Relaxed structures: NiSi

The outermost plane of Ni on both faces of a (001) film of NiSi was replaced by Ti, Co or Pd. The film has 16 atoms in its cell. They relaxed, at the in-plane lattice that an earlier step gave it.

A (001) film of NiSi, about 11 Å thick, with Ti for the outermost Ni, relaxed in PBEsol (VASP):
16
Lattice="5.1169 0 0 0 3.3522 0 0 0 22.5723" pbc="T T F"
Si 4.627 2.514 6.246
Ti 2.607 0.838 6.425
Ni 0.068 0.838 7.559
Si 1.654 2.514 8.041
Si 3.422 0.838 8.913
Ni 5.06 2.514 9.579
Ni 2.514 2.514 10.261
Si 0.925 0.838 10.796
Si 4.192 2.514 11.776
Ni 2.602 0.838 12.312
Ni 0.057 0.838 12.993
Si 1.695 2.514 13.659
Si 3.463 0.838 14.531
Ni 5.049 2.514 15.013
Ti 2.51 2.514 16.147
Si 0.49 0.838 16.326
